Relaxed structures: GaAlN2

A uniaxial stress strained GaAlN2 along [010]. Positive strain is tensile. Indices refer to the conventional cell of the ordered crystal (Cm). On the hexagonal axes of the simpler crystal in which Al and Ga aren't told apart, [010] is of the type <11-20>. The atoms and the rest of the lattice relaxed, so that the only stress is the imposed one.

GaAlN2 (Cm), -0.5% uniaxial strain along [010], relaxed in PBEsol (VASP):
{"group": "Cm", "cell": {"a": 16.369, "b": 3.13, "c": 5.098, "beta": 90.01}, "sites": [["Al", "2a", 0.2231, 0, 0.5023], ["Al", "2a", 0.278, 0.5, 0.0028], ["Al", "2a", 0.4435, 0, 0.002], ["Ga", "2a", 0.0557, 0.5, 0.5006], ["Ga", "2a", 0.1121, 0, 0.001], ["Ga", "2a", 0.3877, 0.5, 0.5006], ["N", "2a", 0.0529, 0.5, 0.1192], ["N", "2a", 0.1141, 0, 0.6192], ["N", "2a", 0.225, 0, 0.1281], ["N", "2a", 0.2753, 0.5, 0.628], ["N", "2a", 0.3884, 0.5, 0.1158], ["N", "2a", 0.4443, 0, 0.6303]]}

GaAlN2 (Cm), +0.5% uniaxial strain along [010], relaxed in PBEsol (VASP):
{"group": "Cm", "cell": {"a": 16.316, "b": 3.162, "c": 5.089, "beta": 90.0}, "sites": [["Al", "2a", 0.0567, 0.5, 0.9976], ["Al", "2a", 0.2221, 0, 0.9968], ["Al", "2a", 0.2768, 0.5, 0.4972], ["Ga", "2a", 0.1121, 0, 0.4989], ["Ga", "2a", 0.3881, 0.5, 0.9985], ["Ga", "2a", 0.4442, 0, 0.4989], ["N", "2a", 0.0561, 0.5, 0.3702], ["N", "2a", 0.1111, 0, 0.8846], ["N", "2a", 0.2251, 0, 0.3724], ["N", "2a", 0.2746, 0.5, 0.8723], ["N", "2a", 0.3864, 0.5, 0.3812], ["N", "2a", 0.4467, 0, 0.8812]]}

GaAlN2 (Cm), +1% uniaxial strain along [010], relaxed in PBEsol (VASP):
{"group": "Cm", "cell": {"a": 16.29, "b": 3.178, "c": 5.085, "beta": 90.0}, "sites": [["Al", "2a", 0.0567, 0.5, 0.0026], ["Al", "2a", 0.2222, 0, 0.0034], ["Al", "2a", 0.2768, 0.5, 0.503], ["Ga", "2a", 0.112, 0, 0.5013], ["Ga", "2a", 0.3881, 0.5, 0.0017], ["Ga", "2a", 0.4441, 0, 0.5013], ["N", "2a", 0.0564, 0.5, 0.6296], ["N", "2a", 0.1109, 0, 0.1151], ["N", "2a", 0.2254, 0, 0.6273], ["N", "2a", 0.2743, 0.5, 0.1274], ["N", "2a", 0.3866, 0.5, 0.6186], ["N", "2a", 0.4465, 0, 0.1186]]}

GaAlN2 (Cm), +1% uniaxial strain along [010], other dimensions held, relaxed in PBEsol (VASP):
{"group": "Cm", "cell": {"a": 16.341, "b": 3.178, "c": 5.094, "beta": 90.0}, "sites": [["Al", "2a", 0.0567, 0.5, 0.9974], ["Al", "2a", 0.2222, 0, 0.9966], ["Al", "2a", 0.2768, 0.5, 0.497], ["Ga", "2a", 0.1121, 0, 0.4987], ["Ga", "2a", 0.3881, 0.5, 0.9983], ["Ga", "2a", 0.4442, 0, 0.4987], ["N", "2a", 0.0563, 0.5, 0.3704], ["N", "2a", 0.111, 0, 0.8848], ["N", "2a", 0.2252, 0, 0.3727], ["N", "2a", 0.2744, 0.5, 0.8726], ["N", "2a", 0.3865, 0.5, 0.3814], ["N", "2a", 0.4466, 0, 0.8814]]}
